Relaxed structures: GeBiSbSe4

In a sheet of GeBiSbSe4, every Bi atom was replaced by Sc or In. Each began in the structure of GeBiSbSe4, and the atoms and the in-plane lattice relaxed within its symmetry.

A sheet of GeScSbSe4, relaxed in rev-vdW-DF2 (VASP):
7
Lattice="3.9258 0 0 -1.9629 3.3998 0 0 0 23.1796" pbc="T T F"
Se 0 0 6.256
Ge 1.963 1.133 7.566
Se 0 2.267 9.862
Sb 0 0 11.476
Se 1.963 1.133 13.472
Sc 0 2.267 15.205
Se 0 0 16.512

A sheet of GeInSbSe4, relaxed in rev-vdW-DF2 (VASP):
7
Lattice="3.9818 0 0 -1.9909 3.4483 0 0 0 23.2606" pbc="T T F"
Se 0 0 6.38
Ge 1.991 1.149 7.672
Se 0 2.299 9.875
Sb 0 0 11.484
Se 1.991 1.149 13.39
In 0 2.299 15.235
Se 0 0 16.592

A sheet of GeInSbSe4, held on the lattice of GeBiSbSe4, relaxed in rev-vdW-DF2 (VASP):
7
Lattice="4.0287 0 0 -2.0144 3.489 0 0 0 23.4939" pbc="T T F"
Se 0 0 6.553
Ge 2.014 1.163 7.824
Se 0 2.326 10.002
Sb 0 0 11.585
Se 2.014 1.163 13.467
In 0 2.326 15.303
Se 0 0 16.636
